Relaxed structures: VMo2

One point defect at a time was put into VMo2: V vacancy; Mo-on-V antisite. The perfect cell has 36 atoms. Its lattice was held, and the atoms relaxed.

VMo2 (Cmcm), relaxed in PBEsol:
{"group": "Cmcm", "cell": {"a": 3.072, "b": 13.009, "c": 4.346}, "sites": [["Mo", "4c", 0, 0.2495, 0.75], ["Mo", "4c", 0, 0.4181, 0.25], ["V", "4c", 0, 0.0815, 0.25]]}

A neutral V vacancy in VMo2 (Cmcm), 36-atom cell, relaxed in r2SCAN:
{"group": "Imm2", "cell": {"a": 8.746, "b": 9.277, "c": 13.107}, "sites": [["Mo", "2a", 0, 0, 0.5424], ["Mo", "2a", 0, 0, 0.8775], ["Mo", "2b", 0, 0.5, 0.0414], ["Mo", "2b", 0, 0.5, 0.3768], ["Mo", "4c", 0.2494, 0, 0.3741], ["Mo", "4c", 0.2497, 0, 0.7072], ["Mo", "4d", 0, 0.1652, 0.0456], ["Mo", "4d", 0, 0.1656, 0.3749], ["Mo", "4d", 0, 0.3328, 0.5442], ["Mo", "4d", 0, 0.3329, 0.8741], ["Mo", "8e", 0.2457, 0.1644, 0.206], ["Mo", "8e", 0.2495, 0.3325, 0.3742], ["V", "2b", 0, 0.5, 0.7063], ["V", "4c", 0.2493, 0.5, 0.543], ["V", "4d", 0, 0.1668, 0.7068], ["V", "4d", 0, 0.336, 0.2068], ["V", "8e", 0.2487, 0.3325, 0.0437]]}

A neutral V vacancy in VMo2 (Cmcm), 36-atom cell, relaxed in PBEsol:
{"group": "Imm2", "cell": {"a": 8.691, "b": 9.215, "c": 13.009}, "sites": [["Mo", "2a", 0, 0, 0.5424], ["Mo", "2a", 0, 0, 0.8773], ["Mo", "2b", 0, 0.5, 0.0418], ["Mo", "2b", 0, 0.5, 0.3764], ["Mo", "4c", 0.2495, 0, 0.3742], ["Mo", "4c", 0.2496, 0, 0.7071], ["Mo", "4d", 0, 0.1651, 0.0457], ["Mo", "4d", 0, 0.1655, 0.3745], ["Mo", "4d", 0, 0.3328, 0.8744], ["Mo", "4d", 0, 0.3328, 0.544], ["Mo", "8e", 0.2463, 0.1647, 0.2059], ["Mo", "8e", 0.2495, 0.3326, 0.3744], ["V", "2b", 0, 0.5, 0.7064], ["V", "4c", 0.2493, 0.5, 0.5432], ["V", "4d", 0, 0.1671, 0.7069], ["V", "4d", 0, 0.3356, 0.2068], ["V", "8e", 0.2489, 0.3326, 0.0436]]}

A neutral Mo-on-V antisite in VMo2 (Cmcm), 36-atom cell, relaxed in r2SCAN:
{"group": "Imm2", "cell": {"a": 8.746, "b": 9.277, "c": 13.107}, "sites": [["Mo", "2a", 0, 0, 0.2066], ["Mo", "2a", 0, 0, 0.543], ["Mo", "2a", 0, 0, 0.8756], ["Mo", "2b", 0, 0.5, 0.0431], ["Mo", "2b", 0, 0.5, 0.3754], ["Mo", "4c", 0.2489, 0.5, 0.8752], ["Mo", "4c", 0.2499, 0, 0.7072], ["Mo", "4d", 0, 0.1674, 0.3767], ["Mo", "4d", 0, 0.1676, 0.042], ["Mo", "4d", 0, 0.3334, 0.5431], ["Mo", "4d", 0, 0.3335, 0.8754], ["Mo", "8e", 0.2489, 0.3325, 0.7071], ["Mo", "8e", 0.2499, 0.1666, 0.8744], ["V", "2b", 0, 0.5, 0.7065], ["V", "4c", 0.2486, 0.5, 0.5425], ["V", "4d", 0, 0.1663, 0.7065], ["V", "4d", 0, 0.335, 0.2065], ["V", "8e", 0.25, 0.1665, 0.5435]]}

A neutral Mo-on-V antisite in VMo2 (Cmcm), 36-atom cell, relaxed in PBEsol:
{"group": "Imm2", "cell": {"a": 8.691, "b": 9.215, "c": 13.009}, "sites": [["Mo", "2a", 0, 0, 0.2067], ["Mo", "2a", 0, 0, 0.5432], ["Mo", "2a", 0, 0, 0.8753], ["Mo", "2b", 0, 0.5, 0.0432], ["Mo", "2b", 0, 0.5, 0.3752], ["Mo", "4c", 0.249, 0.5, 0.8754], ["Mo", "4c", 0.2499, 0, 0.707], ["Mo", "4d", 0, 0.1675, 0.3765], ["Mo", "4d", 0, 0.1677, 0.0421], ["Mo", "4d", 0, 0.3335, 0.5433], ["Mo", "4d", 0, 0.3335, 0.8751], ["Mo", "8e", 0.2488, 0.3324, 0.7069], ["Mo", "8e", 0.2499, 0.1666, 0.8747], ["V", "2b", 0, 0.5, 0.7066], ["V", "4c", 0.2488, 0.5, 0.5425], ["V", "4d", 0, 0.1663, 0.7066], ["V", "4d", 0, 0.3349, 0.2066], ["V", "8e", 0.25, 0.1665, 0.5434]]}
